Monoclinic FeVSi2 from first principles

FeVSi2 was modelled from MnVSi2 (P21; itself made from CrSi by substitution) by replacing Mn by Fe.

Method
The geometry is from PBEsol (VASP, 500 eV cutoff) under symmetry constraints. Single-point runs followed with r2SCAN (VASP). Values from the machine-learned potential MACE-MPA-0 follow a separate relaxation.

Computing times, on virtual CPUs of a shared server
Method | k-points | One run
PBEsol (VASP) | 9×9×9 | 2.3 min on 4 CPUs
r2SCAN (VASP) | 9×9×9 | 5.7 min on 8 CPUs
MACE-MPA-0 | n/a | under 1 s on 1 CPU
One run is the wall time to compute the 8-atom cell from scratch, at fixed geometry with those k-points, plus any analysis of its bands, orbitals and charges, which differs between methods.

The density of states is a broadened average over interpolated bands, and can be 20% or more from the value at the Fermi level itself. The properties listed below are for a state with no moment on Fe.

Structure
The crystal is monoclinic (P21). Its primitive cell in extended XYZ format, in Å:
8
Lattice="4.5688 0 0.0642 0 4.5453 0 0.0644 0 4.5536" pbc="T T T"
Si 0.534 3.858 2.953
Si 1.883 2.952 0.803
Si 4.1 1.585 1.664
Si 2.75 0.679 3.815
V 0.522 1.657 3.956
V 4.111 3.93 0.662
Fe 1.781 0.624 1.65
Fe 2.852 2.896 2.967

Properties
Property | PBEsol | MACE-MPA-0 | r2SCAN
Formation energy (eV/atom) | −0.528 | −0.426 | n/a
Volume per atom (Å³) | 11.82 | 11.98 | n/a
Bulk modulus (GPa) | n/a | 159 | n/a
Density of states at E_F (states/eV per atom) | 0.83 | n/a | 0.73

It has no band gap in PBEsol, and the states at the Fermi level are mainly Fe d and V d.

Stability
At 0 K, MACE-MPA-0 finds no imaginary vibration in a supercell of 64 atoms.